Crystal record: Ni3Cu2Al (P-3m1)

The starting structure is a calculated one from the Alexandria database (agm003209869).

Structure relaxed by r2SCAN in our DFT code. Also run on that structure: the hybrid HSE06 (our DFT code). Relaxed separately: PBEsol (our DFT code) and the machine-learned potential PET-OMat-S.

Computing times, on virtual CPUs of a shared AMD EPYC server
Method | k-points | One run
r2SCAN (our DFT code) | 7×7×5 | 43 s on 1 CPU
r2SCAN (VASP) | 7×7×5 | not given
PBEsol (our DFT code) | 7×7×5 | 25 s on 1 CPU
r2SCAN+rVV10 (our DFT code) | 7×7×5 | 36 s on 1 CPU
HSE06 (our DFT code) | 7×7×5 | 78 s on 8 CPUs
PET-OMat-S | n/a | under 1 s on 1 CPU
One run is the wall time to compute the 12-atom cell from scratch, at fixed geometry with those k-points, plus any analysis of its bands, orbitals and charges, which differs between methods.

The properties listed below are for a state with no moment on Ni. HSE06 tends to make a metal's bands too wide and its moments too large, so a GGA is often nearer to measurement. The density of states is a broadened average over interpolated bands, and can be 20% or more from the value at the Fermi level itself.

The crystal is trigonal, P-3m1 (No. 164), with a = 4.999 Å, c = 6.168 Å. Its sites are Al 2d (2/3, 1/3, 0.349); Ni 6i (0.1648, 0.3296, 0.332); Cu 1a (0, 0, 0), 3e (0, 1/2, 0).

At 0 K, PBEsol finds no imaginary vibration at the zone centre.

Formation energy (eV/atom): r2SCAN gives −0.232, PBEsol gives −0.261, PET-OMat-S gives −0.256
Volume per atom (Å³): r2SCAN gives 11.13, PBEsol gives 11.06, PET-OMat-S gives 11.43
Bulk modulus (GPa): PBEsol gives 191, PET-OMat-S gives 168
Density of states within 0.4 eV of E_F (states/eV per atom): r2SCAN gives 0.81, HSE06 gives 0.42, PBEsol gives 0.92
Shear modulus (GPa): PBEsol gives 81, PET-OMat-S gives 72
Debye temperature from elasticity (K): PBEsol gives 468, PET-OMat-S gives 444
Highest phonon at Γ (cm⁻¹): PBEsol gives 339, PET-OMat-S gives 328

It has no band gap in r2SCAN, and the states at the Fermi level are mainly Ni d. It has none in HSE06 either. The force field EAM disagrees on the bulk modulus, giving 99 GPa.